Relaxed structures: TiWMoAl

In TiWMoAl, every Ti atom was replaced by Ni, Cu or Ta. Each began in the structure of TiWMoAl, and the atoms and the lattice relaxed within its symmetry.

TiWMoAl (F-43m), relaxed in PBEsol (our DFT code):
{"group": "F-43m", "cell": {"a": 6.253}, "sites": [["Al", "4b", 0, 0, 0.5], ["Mo", "4a", 0, 0, 0], ["Ti", "4d", 0.25, 0.25, 0.75], ["W", "4c", 0.25, 0.25, 0.25]]}

NiWMoAl (F-43m), relaxed in PBEsol (our DFT code):
{"group": "F-43m", "cell": {"a": 6.085}, "sites": [["Al", "4b", 0, 0, 0.5], ["Mo", "4a", 0, 0, 0], ["Ni", "4d", 0.25, 0.25, 0.75], ["W", "4c", 0.25, 0.25, 0.25]]}

NiWMoAl (F-43m), relaxed in r2SCAN (our DFT code):
{"group": "F-43m", "cell": {"a": 6.112}, "sites": [["Al", "4b", 0, 0, 0.5], ["Mo", "4a", 0, 0, 0], ["Ni", "4d", 0.25, 0.25, 0.75], ["W", "4c", 0.25, 0.25, 0.25]]}

CuWMoAl (F-43m), relaxed in PBEsol (our DFT code):
{"group": "F-43m", "cell": {"a": 6.13}, "sites": [["Al", "4b", 0, 0, 0.5], ["Cu", "4d", 0.25, 0.25, 0.75], ["Mo", "4a", 0, 0, 0], ["W", "4c", 0.25, 0.25, 0.25]]}

CuWMoAl (F-43m), relaxed in r2SCAN (our DFT code):
{"group": "F-43m", "cell": {"a": 6.159}, "sites": [["Al", "4b", 0, 0, 0.5], ["Cu", "4d", 0.25, 0.25, 0.75], ["Mo", "4a", 0, 0, 0], ["W", "4c", 0.25, 0.25, 0.25]]}

TaWMoAl (F-43m), relaxed in PBEsol (our DFT code):
{"group": "F-43m", "cell": {"a": 6.32}, "sites": [["Al", "4b", 0, 0, 0.5], ["Mo", "4a", 0, 0, 0], ["Ta", "4d", 0.25, 0.25, 0.75], ["W", "4c", 0.25, 0.25, 0.25]]}

TaWMoAl (F-43m), relaxed in r2SCAN (our DFT code):
{"group": "F-43m", "cell": {"a": 6.352}, "sites": [["Al", "4b", 0, 0, 0.5], ["Mo", "4a", 0, 0, 0], ["Ta", "4d", 0.25, 0.25, 0.75], ["W", "4c", 0.25, 0.25, 0.25]]}

NiWMoAl (F-43m), held on the lattice of TiWMoAl, spin-polarized, relaxed in PBEsol (our DFT code):
{"group": "F-43m", "cell": {"a": 6.253}, "sites": [["Al", "4b", 0, 0, 0.5], ["Mo", "4a", 0, 0, 0], ["Ni", "4d", 0.25, 0.25, 0.75], ["W", "4c", 0.25, 0.25, 0.25]]}

NiWMoAl (F-43m), held on the lattice of TiWMoAl, spin-polarized, relaxed in LDA (Quantum ESPRESSO):
{"group": "F-43m", "cell": {"a": 6.207}, "sites": [["Al", "4b", 0, 0, 0.5], ["Mo", "4a", 0, 0, 0], ["Ni", "4d", 0.25, 0.25, 0.75], ["W", "4c", 0.25, 0.25, 0.25]]}

NiWMoAl (F-43m), held on the lattice of TiWMoAl, spin-polarized, relaxed in r2SCAN (our DFT code) (doubtful):
{"group": "F-43m", "cell": {"a": 6.288}, "sites": [["Al", "4b", 0, 0, 0.5], ["Mo", "4a", 0, 0, 0], ["Ni", "4d", 0.25, 0.25, 0.75], ["W", "4c", 0.25, 0.25, 0.25]]}
